Relaxed structures: In3ScO6

The Sc and In atoms of In3ScO6 were arranged in different patterns on the sites that they share. All patterns used one cell of 20 atoms with 8 of these sites, and the atoms and the lattice relaxed.

In3ScO6 (R-3), R-3 order with 12% unlike pairs, relaxed in PBEsol (Quantum ESPRESSO):
{"group": "R-3", "cell": {"a": 5.452, "c": 28.836}, "sites": [["In", "6c", 0, 0, 0.0698], ["In", "6c", 0, 0, 0.1786], ["In", "6c", 0, 0, 0.4278], ["O", "18f", 0.0005, 0.2957, 0.1244], ["O", "18f", 0.0089, 0.7057, 0.3734], ["Sc", "6c", 0, 0, 0.3226]]}
